Relaxed structures: ThTl3

The outermost plane of Th on both faces of a (111) film of ThTl3 was replaced by Y, La or Lu. The film has 16 atoms in its cell. They relaxed, at the in-plane lattice that an earlier step gave it.

A (111) film of ThTl3, about 11 Å thick, relaxed in PBEsol:
16
Lattice="6.7094 0 0 -3.3547 5.8105 0 0 0 21.2175" pbc="T T F"
Tl 0 1.898 6.331
Tl -1.711 4.862 6.331
Tl 1.711 4.862 6.331
Th 3.355 1.937 6.705
Tl 1.642 0.948 9.235
Tl 5.068 0.948 9.235
Tl 3.355 3.915 9.235
Th 0 3.874 9.281
Th 0 0 11.937
Tl -1.642 2.926 11.982
Tl 1.642 2.926 11.982
Tl 0 5.77 11.982
Th 3.355 1.937 14.513
Tl 0 1.976 14.887
Tl -1.644 4.823 14.887
Tl 1.644 4.823 14.887

A (111) film of ThTl3, about 11 Å thick, with Y for the outermost Th, relaxed in PBEsol:
16
Lattice="6.7094 0 0 -3.3547 5.8105 0 0 0 21.5559" pbc="T T F"
Tl 0 1.897 6.524
Tl -1.712 4.862 6.524
Tl 1.712 4.862 6.524
Y 3.355 1.937 6.921
Tl 1.655 0.956 9.379
Tl 5.054 0.956 9.379
Tl 3.355 3.899 9.379
Th 0 3.874 9.46
Th 0 0 12.096
Tl -1.655 2.918 12.177
Tl 1.655 2.918 12.177
Tl 0 5.785 12.177
Y 3.355 1.937 14.635
Tl 0 1.977 15.032
Tl -1.643 4.822 15.032
Tl 1.643 4.822 15.032

A (111) film of ThTl3, about 11 Å thick, with La for the outermost Th, relaxed in PBEsol:
16
Lattice="6.7094 0 0 -3.3547 5.8105 0 0 0 21.5559" pbc="T T F"
Tl 0 1.91 6.583
Tl -1.701 4.856 6.583
Tl 1.701 4.856 6.583
La 3.355 1.937 6.68
Tl 1.667 0.962 9.351
Tl 5.042 0.962 9.351
Tl 3.355 3.886 9.351
Th 0 3.874 9.515
Th 0 0 12.041
Tl -1.667 2.911 12.205
Tl 1.667 2.911 12.205
Tl 0 5.799 12.205
La 3.355 1.937 14.876
Tl 0 1.964 14.973
Tl -1.654 4.829 14.973
Tl 1.654 4.829 14.973

A (111) film of ThTl3, about 11 Å thick, with Lu for the outermost Th, relaxed in PBEsol:
16
Lattice="6.7094 0 0 -3.3547 5.8105 0 0 0 21.5559" pbc="T T F"
Tl 0 1.9 6.502
Tl -1.709 4.861 6.502
Tl 1.709 4.861 6.502
Lu 3.355 1.937 6.966
Tl 1.658 0.957 9.374
Tl 5.051 0.957 9.374
Tl 3.355 3.896 9.374
Th 0 3.874 9.468
Th 0 0 12.088
Tl -1.658 2.916 12.182
Tl 1.658 2.916 12.182
Tl 0 5.789 12.182
Lu 3.355 1.937 14.589
Tl 0 1.974 15.054
Tl -1.646 4.824 15.054
Tl 1.645 4.824 15.054
